Relaxed structures: CdSe

The amount of As in strained CdSe was varied, by putting it in place of one Se atom in cells of 32, 16 and 8 atoms. In each cell the atoms and the lattice normal to the strained plane relaxed.

CdSe (Cmc21), under -0.8% of biaxial strain in the (11-20) plane, relaxed in PBEsol (our DFT code):
{"group": "Cmc2_1", "cell": {"a": 4.334, "b": 7.402, "c": 6.975}, "sites": [["Cd", "4a", 0, 0.3339, 0.0007], ["Se", "4a", 0, 0.3307, 0.6234]]}

CdSe (Cmc21), under -0.8% of biaxial strain in the (11-20) plane, relaxed in PBE (VASP):
{"group": "Cmc2_1", "cell": {"a": 4.522, "b": 7.402, "c": 6.975}, "sites": [["Cd", "4a", 0, 0.3368, 0.0029], ["Se", "4a", 0, 0.3217, 0.6212]]}

CdSe (Cmc21), under -0.8% of biaxial strain in the (11-20) plane, relaxed in r2SCAN+rVV10 (our DFT code):
{"group": "Cmc2_1", "cell": {"a": 4.368, "b": 7.402, "c": 6.975}, "sites": [["Cd", "4a", 0, 0.3345, 0.0012], ["Se", "4a", 0, 0.3289, 0.623]]}

As substituting for Se in CdSe (Cmc21), under -0.8% of biaxial strain in the (11-20) plane, 6.25% As, relaxed in PBEsol (our DFT code):
32
Lattice="-6.9746 7.4022 0 -6.9746 -7.4022 0 6.9746 0 8.6566" pbc="T T T"
Se -2.597 -2.452 0.01
Se -6.116 2.438 0.014
Cd -3.482 2.448 0.021
Cd -6.951 4.93 0.008
Cd -6.979 -2.414 0.053
Cd -10.434 -1.238 2.164
As -6.104 -1.249 2.164
Cd -3.551 -1.23 2.164
Cd -6.999 1.171 2.164
Se -2.58 1.234 2.164
Se -9.631 1.267 2.164
Cd 0.05 1.254 2.164
Se -6.094 6.162 2.164
Cd -3.491 -4.917 4.344
Se -2.597 -2.452 4.318
Cd 0.023 -2.473 4.321
Cd -6.979 -2.414 4.276
Se -6.116 2.438 4.315
Cd -3.482 2.448 4.308
Se 0.854 2.479 4.347
Se -2.646 4.936 4.343
Se -2.628 -6.16 6.496
Se -6.117 -1.256 6.495
Se 0.857 -1.256 6.49
Cd -3.487 -1.244 6.475
Cd 3.487 -1.244 6.51
Cd -6.969 1.228 6.488
Se -2.628 1.242 6.489
Cd 0.006 1.228 6.497
Se 0.854 -4.923 8.638
Se -2.646 -2.466 8.642
Cd -3.491 2.485 8.64

As substituting for Se in CdSe (Cmc21), under -0.8% of biaxial strain in the (11-20) plane, 12.5% As, spin-polarized, relaxed in PBEsol (our DFT code):
16
Lattice="6.9746 0 -4.3159 6.9746 0 4.3159 0 -7.4022 -4.3159" pbc="T T T"
Cd 7.041 -6.169 -6.474
Cd 6.988 -2.446 -4.367
Cd 3.486 -4.926 -4.346
Se 7.828 -4.947 -4.287
Cd 10.46 -4.926 -4.286
Cd 6.933 -6.237 -2.158
Se 11.376 -6.158 -2.158
Se 4.304 -6.141 -2.158
Se 7.834 -1.27 -2.158
Cd 3.443 -1.213 -2.158
Cd 10.467 -1.245 -2.158
Se 7.828 -4.947 -0.029
Se 4.358 -2.452 -0.011
Se 11.333 -2.452 0.011
Cd 6.988 -2.446 0.051
As 7.854 -1.244 2.158

As substituting for Se in CdSe (Cmc21), under -0.8% of biaxial strain in the (11-20) plane, 25% As, relaxed in PBEsol (our DFT code):
8
Lattice="0 0 4.2695 0 -7.4022 0 6.9746 -3.7011 -2.1348" pbc="T T T"
Cd 6.925 -9.812 0
Cd 3.441 -4.993 0
As 0.869 -4.949 0
Cd 0.078 -2.499 0
Se 4.311 -2.498 0
Cd 3.489 -8.61 2.135
Se 4.414 -6.163 2.135
Se 0.86 -1.187 2.135

As substituting for Se in CdSe (Cmc21), under -0.8% of biaxial strain in the (11-20) plane, 25% As, relaxed in PBE (VASP):
8
Lattice="0 0 4.4669 0 -7.4022 0 6.9746 -3.7011 -2.2334" pbc="T T T"
Cd 6.95 -9.825 0
As 0.849 -5.016 0
Cd 3.458 -4.975 0
Cd 0.094 -2.518 0
Se 4.294 -2.432 0
Cd 3.504 -8.593 2.233
Se 4.395 -6.097 2.233
Se 0.842 -1.254 2.233

As substituting for Se in CdSe (Cmc21), under -0.8% of biaxial strain in the (11-20) plane, 25% As, relaxed in r2SCAN+rVV10 (our DFT code):
8
Lattice="0 0 4.3005 0 -7.4022 0 6.9746 -3.7011 -2.1503" pbc="T T T"
Cd 6.917 -9.807 0
As 0.865 -4.963 0
Cd 3.442 -5.001 0
Cd 0.093 -2.501 0
Se 4.298 -2.492 0
Cd 3.492 -8.605 2.15
Se 4.421 -6.154 2.15
Se 0.857 -1.189 2.15
